Crystal record: AlInS2 (R3m)

AlInS2 was modelled from ScInS2 (R3m) by replacing Sc by Al.

Method
We optimised the atoms and lattice with plane-wave HSE06 in VASP, keeping the symmetry. We then ran RPA@r2SCAN (VASP) on the result. For comparison we relaxed it with r2SCAN (VASP).

Computing times, on virtual CPUs of a shared Intel Xeon server
Method | k-points | One run
HSE06 (VASP) | 4×4×4 | 2.8 min on 2 CPUs
r2SCAN (VASP) | 9×9×9 | 1.7 min on 1 CPU
HLE17 (VASP) | 9×9×9 | 5 min on 1 CPU
TPSSh (VASP) | 4×4×4 | 75 s on 6 CPUs
RPA@r2SCAN (VASP) | n/a | 76 min on 8 CPUs
One run is the wall time to compute the 4-atom cell from scratch, at fixed geometry with those k-points, plus any analysis of its bands, orbitals and charges, which differs between methods. Semilocal runs correct the energies, forces and stresses of HSE06 (VASP) and TPSSh (VASP) for a coarse k-mesh, and a single run's time leaves them out. The RPA's time for a cell covers about twenty starts of its program, on the primitive cell and several k-meshes, which count as one run.

A machine-learned potential finds that this structure, once disturbed, distorts and gains at least 17 meV per atom. The formation energy's elemental references include the S8 molecule. The RPA's numerical error is about 5 meV per atom in a crystal with a clear gap and 15 in one without, or at times three times that, so it doesn't resolve smaller differences. The HSE06 k-mesh is coarse, which can put its gap about 0.05 eV off.

Structure
data_AlInS2
_symmetry_space_group_name_H-M 'R3m'
_symmetry_Int_Tables_number 160
_cell_length_a 3.527
_cell_length_b 3.527
_cell_length_c 22.357
_cell_angle_alpha 90
_cell_angle_beta 90
_cell_angle_gamma 120
loop_
_atom_site_label
_atom_site_fract_x
_atom_site_fract_y
_atom_site_fract_z
S1 0 0 0.6074
S2 0 0 0.3916
Al1 0 0 0.9998
In1 0 0 0.8329

Properties
Band gap (eV): HSE06 gives 0.40, r2SCAN gives 0.19
Formation energy (eV/atom): HSE06 gives −0.816, r2SCAN gives −0.887, RPA@r2SCAN gives −1.045
Volume per atom (Å³): HSE06 gives 20.07, r2SCAN gives 20.14

In HSE06 the valence edge is mainly S p.

Stability
At 0 K, PBEsol in the program VASP finds no imaginary vibration at the zone centre, though the machine-learned potential PET-OMAD-S finds a vibration that is very soft or unstable.